Relaxed structures: Nb6C5N

One point defect at a time was put into Nb6C5N: C vacancy (site 1 of 3); N-on-C antisite (site 3 of 3); C interstitial. The perfect cell has 36 atoms. Its lattice was held, and the atoms relaxed.

Nb6C5N (P-31m), relaxed in r2SCAN (VASP):
{"group": "P-31m", "cell": {"a": 5.356, "c": 5.366}, "sites": [["C", "1b", 0, 0, 0.5], ["C", "2c", "1/3", "2/3", 0], ["C", "2d", "1/3", "2/3", 0.5], ["N", "1a", 0, 0, 0], ["Nb", "6k", 0, 0.3338, 0.2532]]}

A neutral C vacancy (site 1 of 3) in Nb6C5N (P-31m), 36-atom cell, relaxed in r2SCAN (VASP):
{"group": "R-3m", "cell": {"a": 9.277, "c": 16.098}, "sites": [["C", "6c", 0, 0, 0.1688], ["C", "18f", 0, 0.3323, 0], ["C", "18g", 0, 0.3339, 0.5], ["N", "3a", 0, 0, 0], ["N", "6c", 0, 0, 0.3407], ["Nb", "18h", 0.106, 0.553, 0.2518], ["Nb", "18h", 0.1082, 0.5541, 0.9159], ["Nb", "18h", 0.1106, 0.2212, 0.9146]]}

A neutral C vacancy (site 1 of 3) in Nb6C5N (P-31m), 36-atom cell, relaxed in PBEsol (VASP):
{"group": "R-3m", "cell": {"a": 9.22, "c": 15.953}, "sites": [["C", "6c", 0, 0, 0.1686], ["C", "18f", 0, 0.3322, 0], ["C", "18g", 0, 0.3338, 0.5], ["N", "3a", 0, 0, 0], ["N", "6c", 0, 0, 0.3403], ["Nb", "18h", 0.1063, 0.5531, 0.2519], ["Nb", "18h", 0.1092, 0.5546, 0.9163], ["Nb", "18h", 0.1106, 0.2212, 0.9149]]}

A neutral N-on-C antisite (site 3 of 3) in Nb6C5N (P-31m), 36-atom cell, relaxed in r2SCAN (VASP):
{"group": "R32", "cell": {"a": 9.277, "c": 16.098}, "sites": [["C", "3b", 0, 0, 0.5], ["C", "6c", 0, 0, 0.1669], ["C", "6c", 0, 0, 0.3336], ["C", "9d", 0, 0.6684, 0], ["C", "9e", 0, 0.3348, 0.5], ["C", "9e", 0, 0.6653, 0.5], ["N", "3a", 0, 0, 0], ["N", "9d", 0, 0.3319, 0], ["Nb", "18f", 0.1102, 0.8892, 0.9139], ["Nb", "18f", 0.1104, 0.5555, 0.2491], ["Nb", "18f", 0.1108, 0.5557, 0.9165]]}

A neutral N-on-C antisite (site 3 of 3) in Nb6C5N (P-31m), 36-atom cell, relaxed in PBEsol (VASP):
{"group": "R32", "cell": {"a": 9.22, "c": 15.953}, "sites": [["C", "3b", 0, 0, 0.5], ["C", "6c", 0, 0, 0.1671], ["C", "6c", 0, 0, 0.3337], ["C", "9d", 0, 0.6683, 0], ["C", "9e", 0, 0.3346, 0.5], ["C", "9e", 0, 0.6654, 0.5], ["N", "3a", 0, 0, 0], ["N", "9d", 0, 0.3319, 0], ["Nb", "18f", 0.1102, 0.5551, 0.2493], ["Nb", "18f", 0.1104, 0.8895, 0.9143], ["Nb", "18f", 0.1107, 0.5554, 0.9167]]}

A neutral C interstitial in Nb6C5N (P-31m), 36-atom cell, relaxed in r2SCAN (VASP):
37
Lattice="0 5.3562 5.3661 -4.6386 -2.6781 5.3661 4.6386 -2.6781 5.3661" pbc="T T T"
C -0.034 -0.02 2.634
Nb 1.501 0.867 3.748
Nb -3.086 -1.782 4.034
Nb -0.013 -1.803 4.025
Nb -1.568 0.891 4.025
Nb 3.079 -1.741 4.06
Nb 0.032 3.537 4.06
N -0.178 -0.103 5.297
C 1.54 -2.658 5.387
C 2.977 0.18 5.373
C 1.644 2.488 5.373
C -1.532 2.663 5.387
C 1.873 1.081 5.762
Nb -1.579 -0.911 6.69
Nb 1.499 -0.901 6.744
Nb -0.031 1.749 6.744
C -1.548 -2.7 7.999
C -3.112 0.01 7.999
C -0.011 -0.006 8.044
C 1.534 -2.686 8.065
C 3.091 0.007 8.101
C -1.56 2.671 8.065
C 1.552 2.674 8.101
Nb -0.006 -1.775 9.358
Nb -1.54 0.882 9.358
Nb 1.535 0.886 9.452
C 1.502 -2.665 10.73
C -1.557 2.633 10.73
N 4.623 2.669 10.747
N -0.023 -0.013 10.767
Nb -0.064 -3.544 12.054
Nb 1.565 -0.896 12.085
Nb -3.101 1.717 12.054
Nb 0.006 1.804 12.085
Nb 3.086 1.782 12.091
Nb -1.376 -0.794 12.38
C 0.101 0.058 13.523

A neutral C interstitial in Nb6C5N (P-31m), 36-atom cell, relaxed in PBEsol (VASP):
37
Lattice="0 5.3231 5.3178 -4.6099 -2.6615 5.3178 4.6099 -2.6615 5.3178" pbc="T T T"
C -0.038 -0.022 2.606
Nb 1.492 0.862 3.711
Nb -3.061 -1.767 4.01
Nb -0.014 -1.786 3.989
Nb 3.067 -1.731 4.026
Nb -1.554 0.881 3.989
Nb 0.034 3.521 4.026
C 1.53 -2.643 5.334
N -0.158 -0.091 5.256
C 2.956 0.175 5.326
C 1.629 2.473 5.326
C -1.524 2.646 5.334
C 1.852 1.069 5.717
Nb -1.566 -0.904 6.63
Nb 1.486 -0.897 6.682
Nb -0.034 1.735 6.682
C -1.535 -2.687 7.926
C -3.094 0.014 7.926
C 1.525 -2.671 7.993
C -0.013 -0.008 7.976
C 3.071 0.004 8.027
C -1.551 2.656 7.993
C 1.539 2.657 8.027
Nb -0.009 -1.763 9.277
Nb -1.532 0.873 9.277
Nb 1.523 0.879 9.364
C 1.496 -2.645 10.635
C -1.543 2.618 10.635
N 4.596 2.654 10.649
N -0.027 -0.016 10.67
Nb -0.065 -3.525 11.941
Nb -3.085 1.706 11.941
Nb 1.551 -0.884 11.975
Nb 0.01 1.785 11.975
Nb 3.063 1.769 11.974
Nb -1.368 -0.79 12.266
C 0.105 0.06 13.405
